Hexagonal VCo3B2 from first principles

This crystal was built from NbCo3B2 (P6/mmm) by replacing Nb by V.

The geometry is from r2SCAN (our DFT code, 500 eV cutoff) under symmetry constraints. Single-point runs followed with PBEsol+SOC (VASP). Values from the hybrid HSE06 (our DFT code) and PBEsol (our DFT code) follow a separate relaxation.

Computing times, on virtual CPUs of a shared AMD EPYC server
Method | k-points | One run
r2SCAN (our DFT code) | 9×9×13 | 33 s on 1 CPU
r2SCAN (VASP) | 9×9×13 | not given
PBEsol (our DFT code) | 9×9×13 | 23 s on 1 CPU
PBEsol+SOC (VASP) | 9×9×13 | not given
TASK (VASP) | 9×9×13 | not given
r2SCAN (our DFT code, second run) | 9×9×13 | 43 s on 1 CPU
HSE06 (our DFT code) | 7×7×11 | 24 s on 4 CPUs
HSE12s (our DFT code) | 7×7×11 | 35 s on 4 CPUs
RPA@PBEsol (VASP) | n/a | not given
PBEsol+DMFT (w2dynamics) | 22×16×16 | not given
One run is the wall time to compute the 6-atom cell from scratch, at fixed geometry with those k-points, plus any analysis of its bands, orbitals and charges, which differs between methods. The RPA's time for a cell covers about twenty starts of its program, on the primitive cell and several k-meshes, which count as one run. DMFT's k-points and times are for primitive cells, which can have fewer atoms, and one run covers its bands and all the iterations of its loop.

A machine-learned potential finds that this structure, once disturbed, distorts and gains at least 61 meV per atom. The properties listed below are for a state with no moment on Co. HSE06 tends to make a metal's bands too wide and its moments too large, so a GGA is often nearer to measurement. The density of states is a broadened average over interpolated bands, and can be 20% or more from the value at the Fermi level itself.

Hexagonal, P6/mmm (No. 191), with a = 4.736 Å, c = 2.875 Å
B 2c (1/3, 2/3, 0)
Co 3g (0, 1/2, 1/2)
V 1a (0, 0, 0)

Property | Method and value
Formation energy (eV/atom) | r2SCAN gives −0.137, HSE06 gives 0.087, PBEsol gives −0.294
Volume per atom (Å³) | r2SCAN gives 9.31, HSE06 gives 9.15, PBEsol gives 9.25
Bulk modulus (GPa) | PBEsol gives 281
Density of states at E_F (states/eV per atom) | r2SCAN gives 0.71, HSE06 gives 0.41, PBEsol gives 0.79, PBEsol+SOC gives 0.83
Shear modulus (GPa) | PBEsol gives 157
Debye temperature from elasticity (K) | PBEsol gives 724

It has no band gap in r2SCAN, and the states at the Fermi level are mainly Co d and V d. It has none in HSE06 or HSE12s either. The machine-learned potential PET-OMat-S disagrees on the shear modulus, giving 108 GPa. Dynamical mean-field theory (PBEsol+DMFT in w2dynamics; U = 7.3 eV and J = 0.88 eV on Co d; U = 4.9 eV and J = 0.64 eV on V d) describes the paramagnet at 600 K. Such results depend on U and J. The paramagnet is a Fermi liquid. It has a mass enhancement of 1.5 and unscreened d moments of up to 0.7 μB.

At 0 K, PBEsol finds no imaginary vibration at the zone centre, though the hybrid HSE12s in our DFT code finds it unstable, with imaginary vibration at the zone centre (down to 691i cm⁻¹). The RPA's numerical error is about 5 meV per atom in a crystal with a clear gap and 15 in one without, or at times three times that, so it doesn't resolve smaller differences. Its formation energies count from magnetic elements whose own energies can be 0.1 to 0.2 eV per atom off. In RPA@PBEsol (VASP), at the r2SCAN geometry and so with some strain energy, this crystal's formation energy from the elements is −0.149 eV/atom.